Relaxed structures: Ti2GeSi3

One point defect at a time was put into Ti2GeSi3: Ge-on-Si antisite (next to 3 Ge, 6 Si and 5 Ti); Ge-on-Ti antisite (site 1 of 3); Ti vacancy (site 3 of 3). The perfect cell has 24 atoms. Its lattice was held, and the atoms relaxed.

A neutral Ge-on-Si antisite (next to 3 Ge, 6 Si and 5 Ti) in Ti2GeSi3 (C222), 24-atom cell, relaxed in PBEsol:
24
Lattice="4.1363 -4.279 -4.8189 -4.1363 -4.279 4.8189 -4.1363 4.279 -4.8189" pbc="T T T"
Ti -0.001 0.001 -7.23
Si 0.721 -2.17 -6.067
Ti -2.073 -2.137 -6.048
Ge -2.747 -4.273 -4.811
Ge -1.398 0.026 -4.849
Ge -0.697 -2.16 -3.598
Si -3.461 -2.115 -3.592
Si -4.842 2.115 -3.594
Si -1.342 -4.306 -2.38
Si 1.322 -4.277 -2.414
Si -5.466 0.002 -2.408
Si -2.802 -0.006 -2.417
Si -0.7 -6.4 -1.219
Si 0.723 -2.156 -1.203
Si -4.837 -2.111 -1.232
Ti -2.075 -2.143 -1.209
Ge -2.758 -4.282 0.005
Ti -0.003 -4.28 0.001
Ti -4.13 -0.012 -0.008
Ge -1.385 -0.003 0
Ti -2.058 -6.419 1.219
Ti -6.201 -2.14 1.219
Si -3.432 -2.115 1.226
Ti -4.13 -4.267 2.417

A neutral Ge-on-Ti antisite (site 1 of 3) in Ti2GeSi3 (C222), 24-atom cell, relaxed in PBEsol:
{"group": "I222", "cell": {"a": 8.273, "b": 8.558, "c": 9.638}, "sites": [["Ge", "2c", 0, 0, 0.5], ["Ge", "8k", 0.1746, 0.0018, 0.7621], ["Si", "4e", 0.1542, 0.5, 0.5], ["Si", "4f", 0.1483, 0.5, 0], ["Si", "8k", 0.0879, 0.2539, 0.8783], ["Si", "8k", 0.0905, 0.2582, 0.375], ["Ti", "2a", 0, 0, 0], ["Ti", "4j", 0, 0.5, 0.2478], ["Ti", "8k", 0.2493, 0.2481, 0.6255]]}

A neutral Ti vacancy (site 3 of 3) in Ti2GeSi3 (C222), 24-atom cell, relaxed in PBEsol:
{"group": "I222", "cell": {"a": 8.273, "b": 8.558, "c": 9.638}, "sites": [["Ge", "4e", 0.1722, 0, 0], ["Ge", "4f", 0.1652, 0, 0.5], ["Si", "8k", 0.0755, 0.2619, 0.6187], ["Si", "8k", 0.0873, 0.2507, 0.1269], ["Si", "8k", 0.1631, 0.4957, 0.2493], ["Ti", "2d", 0, 0.5, 0], ["Ti", "4i", 0, 0, 0.2517], ["Ti", "8k", 0.2442, 0.2536, 0.8693]]}
